Relaxed structures: ErPO4

In ErPO4, every O atom was replaced by S or Se. Each began in the structure of ErPO4, and the atoms and the lattice relaxed within its symmetry.

ErPO4 (I41/amd), spin-polarized, relaxed in PBEsol:
{"group": "I4_1/amd", "origin": 2, "cell": {"a": 6.88, "c": 5.978}, "sites": [["Er", "4b", 0, 0.25, 0.375], ["O", "16h", 0, 0.0747, 0.7127], ["P", "4a", 0, 0.25, 0.875]]}
